Magnetic moments of SnV4O12 (C2)

The starting structure is Materials Project mp-756857.

VASP relaxed the atoms and the lattice in PBE+U, with PBE PAW potentials (O, V_pv, Sn_d), a 520 eV cutoff, Gaussian smearing of 0.05 eV, U = 3.25 eV on V d and 4×4×4 k-points along the computed cell's own vectors. r2SCAN was run once at that geometry, with no U, from the same starting spins. The spins are collinear and spin–orbit coupling is left out, so no moment has an orbital part. An atom's moment is the part within a sphere round it, so the atoms' moments needn't add up to the cell's.

Computing times, on virtual CPUs of a shared server
Method | k-points | Work | Runs | Total CPU time
PBE+U (VASP) | 4×4×4 | 1 cell of 17 atoms, relaxed | 4 | 74 min
r2SCAN (VASP) | 4×4×4 | 1 cell of 17 atoms, fixed geometry | 1 | 44 min
A total includes any relaxation, mostly from another method's geometry, and further runs for band edges, spin states, other properties or references, whose cells and meshes can differ.

The PBE+U formation energy is against the pure elements, each relaxed by the same method but with no U on V. It includes the fitted corrections of Wang et al. (2021) that the Materials Project uses: −0.687 eV for each O and −1.700 eV for each V. In a test on known compounds, such values lay typically 0.05 eV per atom from measured enthalpies, and over 0.18 in one case of ten. It doesn't show whether the crystal is stable against other compounds.

The crystal is monoclinic, C2 (No. 5), with a = 10.406 Å, b = 9.151 Å, c = 6.006 Å, β = 110.0°. These and the sites are of the conventional cell, and the computed one has 17 atoms.

Element | Site | Position | Spin moment in PBE+U (μB) | Spin moment in r2SCAN (μB)
O | 4c | 0.1148, 0.0813, 0.8519 | 0.00 | 0.00
O | 4c | 0.3338, 0.2602, 0.0308 | 0.00 | 0.00
O | 4c | 0.3718, 0.4164, 0.5537 | 0.00 | 0.00
O | 4c | 0.1360, 0.5070, 0.2055 | 0.00 | 0.00
O | 4c | 0.3473, 0.0063, 0.2993 | 0.00 | 0.00
O | 4c | 0.1342, 0.2373, 0.4476 | 0.00 | 0.00
V | 4c | 0.2902, 0.0895, 0.0016 | 0.00 | 0.00
V | 4c | 0.1980, 0.4129, 0.4811 | 0.00 | 0.00
Sn | 2b | 0, 0.0799, 1/2 | 0.00 | 0.00

Property | Method and value
Net spin moment of the 17-atom cell | PBE+U gives 0.00 μB, r2SCAN gives 0.00 μB
Formation energy | PBE+U gives −2.233 eV/atom
Volume | PBE+U gives 15.80 Å³ per atom

In PBE+U the state given has no atom with a moment of 0.1 μB or more, and a gap at the computed k-points. Its spins started with sizes of 3 μB on V. The crystal was first relaxed from a start with parallel spins, and two other patterns of signs were then tried at that geometry. Both ended with much the same moments as the first. An order that wasn't tried may lie lower. The relaxation kept the symmetry of the atoms and their starting spins. Any distortions of under 0.02 Å were then averaged out.